Relaxed structures: HfZrO4

Films of HfZrO4 with (100) faces were cut to different thicknesses. Each has the bulk's composition, and bare surfaces. Indices refer to the conventional cell of the ordered crystal (Cmmm). On the tetragonal axes of the simpler crystal in which Zr and Hf aren't told apart, (100) is of the type {110}. The in-plane lattice was held at the bulk's, and all atoms relaxed.

The (100) surface of HfZrO4 (Cmmm), 3.4 Å film, relaxed in PBEsol (Quantum ESPRESSO):
6
Lattice="6.8487 0 0 0 3.2264 0 0 0 15.679" pbc="T T F"
O 0 0 6.559
Hf 3.424 0 7.839
Zr 0 1.613 7.839
O 2.194 1.613 7.839
O 4.655 1.613 7.839
O 0 0 9.12

The (100) surface of HfZrO4 (Cmmm), 6.8 Å film, relaxed in PBEsol (Quantum ESPRESSO):
12
Lattice="6.8487 0 0 0 3.2264 0 0 0 19.0927" pbc="T T F"
O 0 0 6.376
Zr 0 1.613 7.487
O 2.139 1.613 7.755
O 4.71 1.613 7.755
Hf 3.424 0 8.119
O 0 0 9.061
O 3.424 0 10.032
Hf 0 0 10.973
O 1.285 1.613 11.338
O 5.563 1.613 11.338
Zr 3.424 1.613 11.605
O 3.424 0 12.716

The (100) surface of HfZrO4 (Cmmm), 10.2 Å film, relaxed in PBEsol (Quantum ESPRESSO):
18
Lattice="6.8487 0 0 0 3.2264 0 0 0 22.5063" pbc="T T F"
O 0 0 6.54
Zr 0 1.613 7.676
O 2.166 1.613 7.679
O 4.682 1.613 7.679
Hf 3.424 0 7.944
O 0 0 9.198
O 3.424 0 9.908
Hf 0 0 11.253
O 1.372 1.613 11.253
Zr 3.424 1.613 11.253
O 5.476 1.613 11.253
O 3.424 0 12.598
O 0 0 13.308
Hf 3.424 0 14.562
Zr 0 1.613 14.83
O 2.166 1.613 14.828
O 4.682 1.613 14.828
O 0 0 15.967

The (100) surface of HfZrO4 (Cmmm), 13.7 Å film, relaxed in PBEsol (Quantum ESPRESSO):
24
Lattice="6.8487 0 0 0 3.2264 0 0 0 25.92" pbc="T T F"
O 0 0 6.402
Zr 0 1.613 7.525
O 2.155 1.613 7.707
O 4.693 1.613 7.707
Hf 3.424 0 8.039
O 0 0 9.07
O 3.424 0 9.98
Hf 0 0 11.042
O 1.339 1.613 11.216
O 5.509 1.613 11.216
Zr 3.424 1.613 11.431
O 3.424 0 12.669
O 0 0 13.251
Zr 0 1.613 14.489
O 2.085 1.613 14.704
O 4.764 1.613 14.704
Hf 3.424 0 14.878
O 0 0 15.94
O 3.424 0 16.85
Hf 0 0 17.881
O 1.269 1.613 18.213
O 5.58 1.613 18.213
Zr 3.424 1.613 18.395
O 3.424 0 19.518
